Relaxed structures: Ag2HPO4

In Ag2HPO4, one Ag atom in 6 (5-fold site) was replaced by Pt, Hg or Pb. All runs used one cell of 24 atoms, in which the atoms and the lattice relaxed.

Ag2HPO4 (P3112), relaxed in HSE06:
{"group": "P3_112", "cell": {"a": 6.36, "c": 8.768}, "sites": [["Ag", "3a", 0.0766, 0.1532, "2/3"], ["Ag", "3a", 0.4121, 0.2061, 0], ["H", "3b", 0.2968, 0.6484, 0.5], ["O", "6c", 0.1817, 0.4717, 0.8846], ["O", "6c", 0.404, 0.1392, 0.7465], ["P", "3a", 0.0194, 0.5097, 0]]}

Pt substituting for Ag (5-fold site) in Ag2HPO4 (P3112), 1 in 6, spin-polarized, relaxed in r2SCAN:
24
Lattice="6.4858 -0.1134 0.0542 -3.3411 5.5602 0.0542 0.0707 0.1224 8.34" pbc="T T T"
Ag 1.893 1.023 0.165
Ag 2.514 5.074 0.324
O 4.458 1.325 0.653
O -1.237 3.842 0.999
H -0.243 3.733 1.312
O 1.096 3.602 1.649
O 1.823 1.291 2.405
Ag 4.707 0.968 2.834
P 1.571 2.779 2.834
Pt -2.712 5.251 2.834
O 2.986 3.305 3.263
O 0.621 2.779 4.019
H -0.162 3.873 4.356
O -0.753 4.679 4.669
O 4.274 1.005 5.015
Ag 0.055 0.814 5.344
Ag 3.253 3.378 5.503
P 3.287 0.035 5.688
O 2.146 0.815 6.343
O 0.736 4.69 6.716
H 0.165 3.672 7.004
O -0.432 2.669 7.292
O 3.63 3.385 7.665
P 4.876 2.787 8.32

Pt substituting for Ag (5-fold site) in Ag2HPO4 (P3112), 1 in 6, spin-polarized, relaxed in PBEsol:
24
Lattice="6.5594 -0.1558 0.0524 -3.4146 5.6027 0.0524 0.0706 0.1223 8.0786" pbc="T T T"
Ag 1.92 0.913 0.19
Ag 2.501 5.134 0.318
O 4.395 1.286 0.602
O -1.275 3.805 1.055
H -0.227 3.696 1.298
O 1.085 3.573 1.539
O 1.835 1.266 2.358
Ag 4.867 0.876 2.745
P 1.575 2.776 2.745
Pt -2.751 5.274 2.745
O 3.013 3.306 3.133
O 0.64 2.803 3.951
H -0.123 3.877 4.193
O -0.74 4.73 4.435
O 4.276 1.08 4.888
Ag -0.004 0.795 5.173
Ag 3.361 3.409 5.3
P 3.299 0.043 5.505
O 2.103 0.779 6.148
O 0.678 4.742 6.541
H 0.112 3.703 6.785
O -0.505 2.692 7.028
O 3.64 3.44 7.421
P 4.875 2.772 8.064

Pt substituting for Ag (5-fold site) in Ag2HPO4 (P3112), 1 in 6, spin-polarized, relaxed in r2SCAN+rVV10:
24
Lattice="6.4087 -0.0776 0.051 -3.2716 5.5113 0.051 0.0666 0.1154 8.3048" pbc="T T T"
Ag 1.843 1.062 0.167
Ag 2.501 5.079 0.332
O 4.383 1.351 0.636
O -1.208 3.824 0.992
H -0.21 3.704 1.304
O 1.113 3.551 1.622
O 1.858 1.26 2.414
Ag 4.665 0.98 2.819
P 1.6 2.75 2.819
Pt -2.616 5.184 2.819
O 3.019 3.272 3.224
O 0.663 2.771 4.016
H -0.131 3.84 4.335
O -0.734 4.644 4.647
O 4.203 1.039 5.003
Ag 0.033 0.805 5.307
Ag 3.183 3.383 5.472
P 3.23 0.053 5.67
O 2.083 0.823 6.325
O 0.758 4.662 6.69
H 0.19 3.641 6.972
O -0.411 2.638 7.253
O 3.577 3.411 7.618
P 4.817 2.803 8.273

Pt substituting for Ag (5-fold site) in Ag2HPO4 (P3112), 1 in 6, spin-polarized, relaxed in HSE06:
24
Lattice="6.5377 -0.1637 0.0344 -3.4106 5.5799 0.0344 0.0422 0.0731 8.5588" pbc="T T T"
Ag 1.981 1.018 0.119
Ag 2.456 4.978 0.29
O 4.578 1.314 0.698
O -1.249 3.909 0.972
H -0.287 3.787 1.332
O 1.062 3.653 1.74
O 1.748 1.302 2.388
Ag 4.687 0.937 2.887
P 1.515 2.769 2.887
Pt -2.797 5.258 2.887
O 2.901 3.3 3.387
O 0.523 2.719 4.035
H -0.268 3.82 4.443
O -0.854 4.592 4.803
O 4.306 0.844 5.077
Ag 0.073 0.849 5.484
Ag 3.264 3.24 5.656
P -0.106 5.517 5.836
O 2.197 0.747 6.468
O 0.677 4.62 6.814
H 0.103 3.633 7.167
O -0.465 2.641 7.519
O 3.649 3.262 7.866
P -1.633 2.871 8.498

Hg substituting for Ag (5-fold site) in Ag2HPO4 (P3112), 1 in 6, relaxed in r2SCAN:
24
Lattice="6.3856 0.3216 -0.0367 -2.9143 5.6909 -0.0367 -0.0507 -0.0878 8.2678" pbc="T T T"
P -1.425 3.039 0.008
Ag 2.74 5.822 0.021
O 4.548 1.948 0.447
O -0.967 3.934 1.172
H 0.386 3.959 1.439
O 1.422 3.976 1.676
O 2.093 1.527 2.085
Ag 4.609 1.308 2.719
P 1.854 2.899 2.719
Hg -2.333 5.316 2.719
O 3.162 3.378 3.354
O 0.705 2.734 3.762
H 0.202 3.64 3.999
O -0.452 4.824 4.266
O 4.025 1.041 4.992
Ag -0.234 0.67 5.418
P 0.094 5.669 5.431
Ag 3.269 3.609 5.504
O 1.815 0.726 6.113
O 0.81 4.761 6.467
H 0.219 3.785 6.853
O -0.331 2.785 7.239
O 3.665 3.931 7.593
Ag 1.896 1.23 8.202

Hg substituting for Ag (5-fold site) in Ag2HPO4 (P3112), 1 in 6, relaxed in PBEsol:
24
Lattice="6.378 0.3438 -0.0597 -2.8912 5.6954 -0.0597 -0.079 -0.1369 8.1416" pbc="T T T"
P -1.42 3.043 -0.021
Ag 2.766 5.876 -0.008
O 4.522 1.968 0.383
O -0.946 3.93 1.157
H 0.362 3.939 1.383
O 1.441 3.941 1.592
O 2.129 1.484 2.042
Ag 4.603 1.308 2.654
P 1.875 2.883 2.654
Hg -2.338 5.315 2.654
O 3.213 3.363 3.266
O 0.742 2.729 3.716
H 0.203 3.665 3.925
O -0.442 4.802 4.152
O 3.991 1.047 4.925
Ag -0.272 0.614 5.317
P 0.089 5.656 5.329
Ag 3.295 3.681 5.361
O 1.756 0.698 6.017
O 0.8 4.749 6.375
H 0.207 3.754 6.725
O -0.358 2.743 7.074
O 3.628 3.941 7.433
Ag 1.815 1.117 8.089

Hg substituting for Ag (5-fold site) in Ag2HPO4 (P3112), 1 in 6, relaxed in r2SCAN+rVV10:
24
Lattice="6.3501 0.2954 -0.0264 -2.9192 5.6471 -0.0264 -0.0381 -0.066 8.2162" pbc="T T T"
P -1.433 3.01 0.005
Ag 2.68 5.747 0.047
O 4.477 1.904 0.455
O -0.969 3.903 1.171
H 0.348 3.912 1.425
O 1.405 3.918 1.651
O 2.087 1.48 2.108
Ag 4.577 1.29 2.712
P 1.844 2.867 2.712
Hg -2.357 5.293 2.712
O 3.167 3.351 3.317
O 0.715 2.723 3.774
H 0.191 3.641 3.999
O -0.459 4.786 4.254
O 3.995 1.07 4.969
Ag -0.231 0.704 5.378
P 0.083 5.635 5.42
Ag 3.266 3.606 5.458
O 1.803 0.711 6.101
O 0.824 4.732 6.444
H 0.24 3.75 6.82
O -0.318 2.753 7.197
O 3.653 3.915 7.54
Ag 1.877 1.201 8.183

Hg substituting for Ag (5-fold site) in Ag2HPO4 (P3112), 1 in 6, relaxed in HSE06:
24
Lattice="6.4258 0.3 -0.0475 -2.9531 5.7149 -0.0475 -0.0626 -0.1085 8.4436" pbc="T T T"
P -1.431 3.039 0.015
Ag 2.717 5.75 -0.009
O 4.67 1.924 0.492
O -1 3.98 1.153
H 0.369 3.998 1.475
O 1.379 4.029 1.753
O 2.023 1.571 2.092
Ag 4.639 1.284 2.767
P 1.804 2.92 2.767
Hg -2.289 5.284 2.767
O 3.082 3.405 3.442
O 0.631 2.734 3.781
H 0.153 3.624 4.059
O -0.516 4.819 4.381
O 4.099 0.936 5.042
Ag -0.191 0.715 5.543
P 0.084 5.662 5.519
Ag 3.227 3.459 5.643
O 1.893 0.755 6.221
O 0.767 4.738 6.557
H 0.168 3.792 6.989
O -0.352 2.801 7.421
O 3.661 3.817 7.757
Ag 1.986 1.31 8.335

Pb substituting for Ag (5-fold site) in Ag2HPO4 (P3112), 1 in 6, relaxed in r2SCAN:
24
Lattice="6.5424 0.03 -0.129 -3.2452 5.6809 -0.129 -0.1613 -0.2793 8.3189" pbc="T T T"
P -1.635 2.87 0.129
O 5.226 1.531 0.632
O -1.158 4.001 1.103
H 0.266 3.926 1.426
O 1.272 3.888 1.683
O 1.934 1.401 1.92
Ag 4.485 1.094 2.644
P 1.678 2.715 2.644
Pb -2.546 5.153 2.644
O 2.943 3.15 3.368
O 0.458 2.479 3.605
H -0.078 3.331 3.862
O -0.854 4.527 4.185
O 4.477 0.233 4.656
P -0.114 5.505 5.159
O 2.254 1.054 5.54
Ag 3.189 3.433 5.665
Ag -0.08 0.671 5.819
O 0.174 4.738 6.488
H -0.438 3.75 6.803
O -0.988 2.726 7.119
Ag 2.407 4.979 7.788
Ag 1.649 0.767 7.942
O 3.242 2.766 8.067

Pb substituting for Ag (5-fold site) in Ag2HPO4 (P3112), 1 in 6, relaxed in PBEsol:
24
Lattice="6.5451 0.0245 -0.1295 -3.2514 5.6805 -0.1295 -0.1643 -0.2847 8.1849" pbc="T T T"
P -1.635 2.858 0.104
O 5.173 1.492 0.613
O -1.145 3.977 1.095
H 0.204 3.925 1.382
O 1.26 3.886 1.629
O 1.935 1.39 1.871
Ag 4.486 1.087 2.599
P 1.662 2.717 2.599
Pb -2.593 5.174 2.599
O 2.948 3.144 3.327
O 0.449 2.481 3.568
H -0.113 3.376 3.816
O -0.833 4.518 4.103
O 4.479 0.289 4.584
P -0.108 5.502 5.094
O 2.235 1.04 5.493
Ag 3.17 3.45 5.567
Ag -0.07 0.611 5.688
O 0.217 4.719 6.408
H -0.401 3.718 6.691
O -0.959 2.683 6.975
Ag 2.456 4.986 7.694
Ag 1.618 0.76 7.816
O 3.237 2.775 7.889

Pb substituting for Ag (5-fold site) in Ag2HPO4 (P3112), 1 in 6, relaxed in r2SCAN+rVV10:
24
Lattice="6.451 0.049 -0.1299 -3.183 5.6113 -0.1299 -0.1616 -0.28 8.2884" pbc="T T T"
P -1.603 2.828 0.13
O 5.231 1.533 0.647
O -1.138 3.992 1.071
H 0.247 3.911 1.409
O 1.262 3.863 1.674
O 1.928 1.372 1.916
Ag 4.408 1.104 2.633
P 1.662 2.689 2.633
Pb -2.553 5.123 2.633
O 2.936 3.118 3.349
O 0.445 2.449 3.592
H -0.103 3.305 3.857
O -0.866 4.463 4.194
O 4.448 0.177 4.618
P -0.091 5.448 5.136
O 2.254 1.094 5.491
Ag 3.208 3.429 5.626
Ag -0.063 0.693 5.805
O 0.18 4.705 6.487
H -0.423 3.707 6.777
O -0.986 2.685 7.067
Ag 2.367 4.902 7.749
Ag 1.633 0.701 7.928
O 3.178 2.695 8.063

Pb substituting for Ag (5-fold site) in Ag2HPO4 (P3112), 1 in 6, relaxed in HSE06:
24
Lattice="6.6814 0.003 -0.1185 -3.3381 5.7878 -0.1185 -0.1494 -0.2587 8.364" pbc="T T T"
P -1.666 2.939 0.137
O 5.235 1.549 0.631
O -1.183 4.022 1.157
H 0.29 3.952 1.456
O 1.283 3.927 1.701
O 1.933 1.453 1.946
Ag 4.587 1.098 2.67
P 1.698 2.765 2.67
Pb -2.508 5.193 2.67
O 2.952 3.218 3.393
O 0.484 2.544 3.638
H -0.034 3.391 3.883
O -0.831 4.632 4.182
O 4.52 0.31 4.708
P -0.135 5.592 5.202
O 2.265 0.974 5.631
Ag 3.151 3.428 5.721
Ag -0.127 0.721 5.844
O 0.196 4.776 6.481
H -0.426 3.819 6.852
O -0.944 2.802 7.223
Ag 2.407 5.109 7.859
Ag 1.702 0.917 7.982
O 3.384 2.911 8.072
